Relaxed structures: SrAuSi3

Films of SrAuSi3 with (100) faces were cut to different thicknesses. Each has the bulk's composition, and bare surfaces. Indices refer to the conventional cell of the ordered crystal (I4mm). The in-plane lattice was held at the bulk's, and all atoms relaxed.

SrAuSi3 (I4mm), relaxed in r2SCAN (VASP):
{"group": "I4mm", "cell": {"a": 4.409, "c": 9.98}, "sites": [["Au", "2a", 0, 0, 0.3671], ["Si", "2a", 0, 0, 0.6199], ["Si", "4b", 0, 0.5, 0.2446], ["Sr", "2a", 0, 0, 0.0012]]}

The (100) surface of SrAuSi3 (I4mm), 4.4 Å film, relaxed in r2SCAN (VASP):
10
Lattice="4.4085 0 0 0 9.9797 0 0 0 15.194" pbc="T T F"
Si 0 7.6 6.275
Sr 2.204 4.96 6.362
Si 0 2.506 6.482
Si 2.204 8.783 6.61
Au 2.204 1.324 6.746
Au 0 6.314 8.448
Si 0 3.793 8.584
Si 2.204 7.496 8.712
Sr 0 9.95 8.832
Si 2.204 2.61 8.919

The (100) surface of SrAuSi3 (I4mm), 4.4 Å film, relaxed in PBEsol (Quantum ESPRESSO):
10
Lattice="4.3772 0 0 0 9.9001 0 0 0 15.194" pbc="T T F"
Si 0 7.524 6.305
Sr 2.189 4.923 6.403
Si 0 2.498 6.476
Si 2.189 8.715 6.601
Au 2.189 1.313 6.715
Au 0 6.263 8.479
Si 0 3.765 8.593
Si 2.189 7.448 8.718
Sr 0 9.873 8.791
Si 2.189 2.574 8.889

The (100) surface of SrAuSi3 (I4mm), 6.6 Å film, relaxed in r2SCAN (VASP):
15
Lattice="4.4085 0 0 0 9.9797 0 0 0 17.3879" pbc="T T F"
Si 0 7.544 6.391
Sr 2.204 5.015 6.463
Si 2.204 8.77 6.52
Si 0 2.511 6.558
Au 2.204 1.273 6.653
Si 2.204 2.63 8.694
Si 0 3.82 8.694
Au 0 6.351 8.694
Si 2.204 7.534 8.694
Sr 0 9.948 8.694
Au 2.204 1.273 10.735
Si 0 2.511 10.83
Sr 2.204 5.015 10.925
Si 2.204 8.77 10.867
Si 0 7.544 10.997

The (100) surface of SrAuSi3 (I4mm), 6.6 Å film, relaxed in PBEsol (Quantum ESPRESSO):
15
Lattice="4.3772 0 0 0 9.9001 0 0 0 17.3879" pbc="T T F"
Si 0 7.492 6.442
Sr 2.189 4.97 6.51
Si 2.189 8.707 6.523
Au 2.189 1.271 6.635
Si 0 2.487 6.556
Si 2.189 2.592 8.694
Si 0 3.792 8.694
Au 0 6.278 8.694
Si 2.189 7.479 8.694
Sr 0 9.873 8.694
Au 2.189 1.271 10.753
Si 0 2.487 10.832
Sr 2.189 4.97 10.878
Si 0 7.492 10.946
Si 2.189 8.707 10.865

The (100) surface of SrAuSi3 (I4mm), 8.8 Å film, relaxed in r2SCAN (VASP):
20
Lattice="4.4085 0 0 0 9.9797 0 0 0 19.5819" pbc="T T F"
Si 0 7.49 6.374
Sr 2.204 5.078 6.501
Si 2.204 8.701 6.581
Au 2.204 1.19 6.695
Si 0 2.479 6.714
Si 2.204 2.629 8.64
Si 0 3.89 8.682
Au 0 6.398 8.744
Si 2.204 7.563 8.74
Sr 0 9.92 8.734
Au 2.204 1.408 10.838
Si 0 2.573 10.842
Sr 2.204 4.93 10.847
Si 0 7.619 10.942
Si 2.204 8.88 10.9
Au 0 6.18 12.887
Si 2.204 7.469 12.868
Si 0 3.711 13.001
Sr 0 0.088 13.081
Si 2.204 2.5 13.208

The (100) surface of SrAuSi3 (I4mm), 8.8 Å film, relaxed in PBEsol (Quantum ESPRESSO):
20
Lattice="4.3772 0 0 0 9.9001 0 0 0 19.5819" pbc="T T F"
Si 0 7.431 6.418
Sr 2.189 5.03 6.554
Si 2.189 8.639 6.582
Au 2.189 1.192 6.692
Si 0 2.453 6.715
Si 2.189 2.606 8.652
Si 0 3.865 8.691
Si 2.189 7.504 8.739
Sr 0 9.838 8.739
Au 0 6.337 8.754
Au 2.189 1.387 10.828
Si 0 2.554 10.843
Sr 2.189 4.888 10.843
Si 0 7.556 10.93
Si 2.189 8.815 10.891
Au 0 6.142 12.89
Si 2.189 7.403 12.867
Sr 0 0.08 13.028
Si 0 3.689 13
Si 2.189 2.481 13.164
